Relaxed structures: Pt7Cu5

Films of Pt7Cu5 with (010) faces were cut to different thicknesses. Each has the bulk's composition, and bare surfaces. Indices refer to the conventional cell of the ordered crystal (C2/m). On the cubic axes of the simpler crystal in which Cu and Pt aren't told apart, (010) is of the type {110}. The in-plane lattice was held at the bulk's, and all atoms relaxed.

Pt7Cu5 (C2/m), relaxed in PBEsol:
{"group": "C2/m", "cell": {"a": 4.633, "b": 8.08, "c": 8.908, "beta": 100.19}, "sites": [["Cu", "2d", 0, 0.5, 0.5], ["Cu", "4g", 0, 0.3353, 0], ["Cu", "4i", 0.2484, 0.5, 0.2458], ["Pt", "2a", 0, 0, 0], ["Pt", "4h", 0, 0.1641, 0.5], ["Pt", "8j", 0.2456, 0.3336, 0.7545]]}

The (010) surface of Pt7Cu5 (C2/m), 4.0 Å film, relaxed in r2SCAN:
12
Lattice="8.962 -0.0071 0 -0.8285 4.5808 0 0 0 15.6891" pbc="T T F"
Cu 0 0 6.641
Pt 6.472 1.14 6.582
Pt 4.067 2.287 6.56
Pt 1.662 3.434 6.582
Cu 4.481 -0.004 7.845
Cu 2.005 1.105 7.845
Pt -0.414 2.29 7.845
Cu 6.128 3.468 7.845
Cu 0 0 9.048
Pt 6.472 1.14 9.107
Pt 4.067 2.287 9.129
Pt 1.662 3.434 9.107

The (010) surface of Pt7Cu5 (C2/m), 4.0 Å film, relaxed in PBEsol:
12
Lattice="8.9078 0 0 -0.8199 4.5599 0 0 0 15.6891" pbc="T T F"
Cu 0 0 6.643
Pt 6.433 1.142 6.583
Pt 4.044 2.28 6.562
Pt 1.655 3.418 6.583
Cu 4.454 0 7.845
Cu 1.999 1.103 7.845
Pt -0.41 2.28 7.845
Cu 6.089 3.457 7.845
Cu 0 0 9.046
Pt 6.433 1.142 9.107
Pt 4.044 2.28 9.127
Pt 1.655 3.418 9.107

The (010) surface of Pt7Cu5 (C2/m), 8.1 Å film, relaxed in r2SCAN:
24
Lattice="8.962 -0.0071 0 -0.8285 4.5808 0 0 0 19.7293" pbc="T T F"
Pt 6.48 1.097 6.546
Pt 1.653 3.476 6.546
Pt 4.067 2.287 6.56
Cu 0 0 6.692
Pt -0.414 2.29 7.733
Cu 4.481 -0.004 7.81
Cu 2.008 1.132 7.799
Cu 6.125 3.442 7.799
Cu 0 0 9.208
Pt 6.576 1.154 9.167
Pt 4.067 2.287 9.173
Pt 1.557 3.42 9.167
Cu -0.414 2.29 10.521
Pt 4.481 -0.004 10.556
Pt 1.971 1.129 10.562
Pt 6.162 3.445 10.562
Cu 6.539 1.152 11.93
Cu 4.067 2.287 11.919
Cu 1.594 3.422 11.93
Pt 0 0 11.997
Cu -0.414 2.29 13.038
Pt 4.481 -0.004 13.169
Pt 2.067 1.186 13.183
Pt 6.066 3.388 13.183

The (010) surface of Pt7Cu5 (C2/m), 8.1 Å film, relaxed in PBEsol:
24
Lattice="8.9078 0 0 -0.8199 4.5599 0 0 0 19.7293" pbc="T T F"
Pt 6.438 1.101 6.568
Pt 4.044 2.28 6.579
Pt 1.65 3.459 6.568
Cu 0 0 6.709
Pt -0.41 2.28 7.75
Cu 4.454 0 7.823
Cu 1.999 1.13 7.81
Cu 6.089 3.43 7.81
Cu 0 0 9.214
Pt 6.534 1.151 9.178
Pt 4.044 2.28 9.182
Pt 1.554 3.409 9.178
Pt 4.454 0 10.547
Cu -0.41 2.28 10.516
Pt 1.964 1.129 10.551
Pt 6.124 3.431 10.551
Cu 6.499 1.15 11.92
Cu 4.044 2.28 11.906
Cu 1.589 3.41 11.92
Pt 0 0 11.979
Cu -0.41 2.28 13.02
Pt 4.454 0 13.15
Pt 2.06 1.179 13.161
Pt 6.028 3.381 13.161

The (010) surface of Pt7Cu5 (C2/m), 12.1 Å film, relaxed in r2SCAN:
36
Lattice="8.962 -0.0071 0 -0.8285 4.5808 0 0 0 23.7694" pbc="T T F"
Pt 6.483 1.091 6.544
Pt 4.067 2.287 6.546
Pt 1.651 3.482 6.544
Cu 0 0 6.683
Pt -0.414 2.29 7.728
Cu 4.481 -0.004 7.797
Cu 2.009 1.141 7.772
Cu 6.125 3.433 7.772
Cu 0 0 9.192
Pt 6.584 1.148 9.174
Pt 4.067 2.287 9.164
Pt 1.549 3.425 9.174
Pt 4.481 -0.004 10.548
Pt 1.991 1.149 10.532
Cu -0.414 2.29 10.547
Pt 6.142 3.425 10.532
Pt 0 0 11.885
Cu 6.555 1.158 11.885
Cu 4.067 2.287 11.885
Cu 1.579 3.416 11.885
Pt 4.481 -0.004 13.221
Pt 1.991 1.149 13.238
Cu -0.414 2.29 13.223
Pt 6.142 3.425 13.238
Cu 0 0 14.578
Pt 6.584 1.148 14.595
Pt 4.067 2.287 14.606
Pt 1.549 3.425 14.595
Cu 4.481 -0.004 15.972
Cu 2.009 1.141 15.997
Pt -0.414 2.29 16.041
Cu 6.125 3.433 15.997
Cu 0 0 17.086
Pt 6.483 1.091 17.225
Pt 4.067 2.287 17.224
Pt 1.651 3.482 17.225

The (010) surface of Pt7Cu5 (C2/m), 12.1 Å film, relaxed in PBEsol:
36
Lattice="8.9078 0 0 -0.8199 4.5599 0 0 0 23.7694" pbc="T T F"
Pt 6.441 1.097 6.578
Pt 4.044 2.28 6.575
Pt 1.647 3.463 6.578
Cu 0 0 6.713
Cu 4.454 0 7.824
Cu 1.999 1.136 7.799
Pt -0.41 2.28 7.759
Cu 6.089 3.424 7.799
Cu 0 0 9.209
Pt 6.54 1.146 9.195
Pt 4.044 2.28 9.182
Pt 1.548 3.414 9.195
Pt 1.984 1.146 10.539
Pt 6.104 3.414 10.539
Pt 4.454 0 10.555
Cu -0.41 2.28 10.554
Pt 0 0 11.885
Cu 6.514 1.159 11.885
Cu 4.044 2.28 11.885
Cu 1.574 3.401 11.885
Pt 4.454 0 13.215
Pt 1.984 1.146 13.23
Cu -0.41 2.28 13.215
Pt 6.104 3.414 13.23
Cu 0 0 14.56
Pt 6.54 1.146 14.574
Pt 4.044 2.28 14.588
Pt 1.548 3.414 14.574
Cu 4.454 0 15.946
Cu 1.999 1.136 15.97
Pt -0.41 2.28 16.011
Cu 6.089 3.424 15.97
Cu 0 0 17.057
Pt 6.441 1.097 17.192
Pt 4.044 2.28 17.194
Pt 1.647 3.463 17.192
